Relaxed structures: Ba3NiO4

In Ba3NiO4, one Ba atom in 12 was replaced by Cs or La. All runs used one cell of 32 atoms, in which the atoms and the lattice relaxed.

Cs substituting for Ba in Ba3NiO4 (R-3c), 1 in 12, spin-polarized, relaxed in r2SCAN:
32
Lattice="3.9454 6.8038 0.0366 3.9454 -6.8038 -0.0366 0 -4.5953 -11.2139" pbc="T T T"
O 0.042 -4.455 -11.027
Ba 4.614 -9.115 -9.805
Ba 1.614 -6.262 -9.834
Ba 5.61 -5.161 -9.822
O 3.059 -3.895 -9.805
Ni 3.939 -2.313 -9.76
O 5.746 -2.329 -9.834
O 3.046 -0.777 -9.528
O 3.902 -6.828 -8.416
Ba 6.187 -1.739 -7.06
Ba 3.262 -4.573 -7.018
O 6.051 -4.573 -7.018
O 0.902 -3.023 -7.026
O 4.848 0.681 -6.973
Ni 3.911 2.231 -6.981
Ba 2.242 -0.603 -6.939
O 3.902 -2.318 -5.62
O 6.991 -1.565 -4.472
Ni 3.939 -6.833 -4.276
O 3.059 -5.251 -4.23
Ba 5.61 -3.985 -4.214
Ba 1.614 -2.884 -4.202
O 1.8 -0.013 -4.165
Ba 4.614 -0.031 -4.231
O 3.988 2.113 -2.972
O 4.769 -3.916 -1.472
O 2.269 -2.275 -1.411
Ni 4.072 -2.275 -1.411
Ba 2.315 0.549 -1.407
Ba 6.261 1.705 -1.379
Cs 3.359 4.528 -1.374
O 4.769 -0.635 -1.35

Cs substituting for Ba in Ba3NiO4 (R-3c), 1 in 12, spin-polarized, relaxed in PBEsol:
32
Lattice="3.8991 6.7274 0.036 3.8991 -6.7274 -0.036 0 -4.5432 -11.092" pbc="T T T"
O 0.039 -4.412 -10.902
Ba 4.568 -9.002 -9.713
Ba 1.59 -6.201 -9.734
Ba 5.537 -5.103 -9.732
O 3.012 -3.862 -9.703
O 5.694 -2.3 -9.735
Ni 3.896 -2.292 -9.619
O 3.007 -0.754 -9.43
O 3.858 -6.751 -8.321
Ba 6.12 -1.728 -6.983
Ba 3.222 -4.521 -6.941
O 5.97 -4.521 -6.941
O 0.896 -2.975 -6.95
Ba 2.221 -0.587 -6.864
O 4.795 0.66 -6.897
Ni 3.87 2.206 -6.906
O 3.858 -2.291 -5.562
O 6.906 -1.561 -4.417
Ni 3.896 -6.751 -4.264
O 3.012 -5.18 -4.18
Ba 5.537 -3.94 -4.151
Ba 4.568 -0.041 -4.17
Ba 1.59 -2.841 -4.149
O 1.795 -0.015 -4.112
O 3.938 2.097 -2.945
O 4.722 -3.894 -1.453
O 2.223 -2.25 -1.395
Ni 4.022 -2.25 -1.395
Ba 2.29 0.535 -1.389
Ba 6.189 1.693 -1.366
Cs 3.309 4.478 -1.36
O 4.722 -0.605 -1.338

Cs substituting for Ba in Ba3NiO4 (R-3c), 1 in 12, spin-polarized, relaxed in r2SCAN+rVV10:
32
Lattice="3.9268 6.7803 0.037 3.9268 -6.7803 -0.037 0 -4.5805 -11.1194" pbc="T T T"
O 0.041 -4.442 -10.943
Ba 1.606 -6.243 -9.751
O 5.726 -2.322 -9.752
Ba 4.593 -9.079 -9.723
Ba 5.587 -5.144 -9.739
O 3.043 -3.887 -9.724
Ni 3.92 -2.306 -9.684
O 3.033 -0.77 -9.453
O 3.886 -6.805 -8.346
Ba 3.246 -4.558 -6.959
O 6.016 -4.558 -6.959
O 0.897 -3.008 -6.963
Ba 6.155 -1.738 -7.005
Ba 2.228 -0.597 -6.876
O 4.824 0.672 -6.917
Ni 3.893 2.222 -6.922
O 3.886 -2.31 -5.571
O 6.96 -1.566 -4.427
Ni 3.92 -6.809 -4.233
O 3.043 -5.228 -4.194
Ba 5.587 -3.972 -4.179
Ba 1.606 -2.872 -4.166
Ba 4.593 -0.037 -4.194
O 1.799 -0.013 -4.129
O 3.968 2.107 -2.938
O 4.748 -3.904 -1.457
O 2.257 -2.268 -1.399
Ni 4.056 -2.268 -1.399
Ba 2.298 0.547 -1.393
Ba 6.225 1.698 -1.369
Cs 3.342 4.513 -1.362
O 4.748 -0.631 -1.341

La substituting for Ba in Ba3NiO4 (R-3c), 1 in 12, spin-polarized, relaxed in r2SCAN:
32
Lattice="3.891 6.7351 -0.0254 3.891 -6.7351 0.0254 0 -4.4485 -11.058" pbc="T T T"
O 3.011 -0.622 -9.943
Ba 4.558 -8.889 -9.735
Ba 1.628 -6.143 -9.74
Ba 5.492 -4.997 -9.691
O 2.98 -3.764 -9.7
O 5.718 -2.212 -9.658
Ni 3.895 -2.191 -9.646
O 3.935 -6.717 -8.284
Ba 3.229 -4.464 -6.905
O 5.977 -4.464 -6.905
O 0.907 -2.886 -6.9
Ba 6.183 -1.665 -6.936
Ba 2.292 -0.528 -6.899
O 4.799 0.693 -6.935
Ni 3.902 2.271 -6.93
O 3.935 -2.211 -5.525
Ni 3.895 -6.737 -4.164
O 1.827 0.019 -4.177
O 2.98 -5.164 -4.11
Ba 5.492 -3.931 -4.119
Ba 1.628 -2.785 -4.07
Ba 4.558 -0.039 -4.075
O 6.902 -1.571 -3.892
O 3.837 2.372 -2.649
O 1.867 -2.24 -1.376
Ni 3.732 -2.24 -1.376
O 4.993 -0.743 -1.429
Ba 2.282 0.542 -1.392
Ba 6.173 1.714 -1.386
La 3.078 4.495 -1.401
O 4.993 -3.737 -1.323
O 7.728 -0.116 -0.129

La substituting for Ba in Ba3NiO4 (R-3c), 1 in 12, spin-polarized, relaxed in PBEsol:
32
Lattice="3.8423 6.6614 -0.0238 3.8423 -6.6614 0.0238 0 -4.4021 -10.93" pbc="T T T"
O 2.954 -0.6 -9.832
Ba 4.524 -8.802 -9.591
Ba 1.602 -6.087 -9.597
Ba 5.42 -4.933 -9.56
O 2.923 -3.745 -9.575
Ni 3.855 -2.177 -9.642
O 5.676 -2.196 -9.535
O 3.886 -6.649 -8.196
Ba 6.107 -1.655 -6.856
O 4.749 0.672 -6.856
Ba 3.186 -4.417 -6.825
O 5.889 -4.417 -6.825
O 0.907 -2.843 -6.819
Ba 2.265 -0.517 -6.818
Ni 3.854 2.245 -6.849
O 3.886 -2.185 -5.455
O 2.923 -5.088 -4.076
Ba 5.42 -3.9 -4.091
Ba 1.602 -2.746 -4.054
O 1.834 0.025 -4.139
Ba 4.524 -0.031 -4.06
Ni 3.855 -6.656 -4.008
O 6.796 -1.572 -3.843
O 3.783 2.372 -2.577
O 1.873 -2.216 -1.36
Ni 3.712 -2.216 -1.36
O 4.88 -0.742 -1.4
Ba 2.241 0.543 -1.378
Ba 6.083 1.687 -1.367
La 3.08 4.446 -1.384
O 4.88 -3.689 -1.321
O 7.626 -0.141 -0.168

La substituting for Ba in Ba3NiO4 (R-3c), 1 in 12, spin-polarized, relaxed in r2SCAN+rVV10:
32
Lattice="3.8753 6.7105 -0.0238 3.8753 -6.7105 0.0238 0 -4.4345 -10.9652" pbc="T T T"
O 2.994 -0.618 -9.844
Ba 4.536 -8.867 -9.651
Ba 1.623 -6.122 -9.649
Ba 5.468 -4.982 -9.61
O 2.967 -3.756 -9.615
Ni 3.879 -2.186 -9.562
O 5.698 -2.206 -9.575
O 3.916 -6.694 -8.213
Ba 6.162 -1.658 -6.866
Ba 2.287 -0.53 -6.853
O 4.783 0.687 -6.871
Ni 3.888 2.261 -6.871
Ba 3.219 -4.449 -6.847
O 5.951 -4.449 -6.847
O 0.908 -2.875 -6.848
O 3.916 -2.204 -5.481
Ni 3.879 -6.712 -4.133
O 2.967 -5.142 -4.08
Ba 5.468 -3.916 -4.084
O 1.823 0.018 -4.143
Ba 1.623 -2.776 -4.046
Ba 4.536 -0.031 -4.043
O 6.87 -1.57 -3.875
O 3.824 2.361 -2.629
O 1.849 -2.232 -1.365
Ni 3.713 -2.232 -1.365
O 4.969 -0.737 -1.417
Ba 2.276 0.538 -1.379
Ba 6.151 1.709 -1.374
La 3.075 4.479 -1.389
O 4.969 -3.727 -1.312
O 7.7 -0.115 -0.125
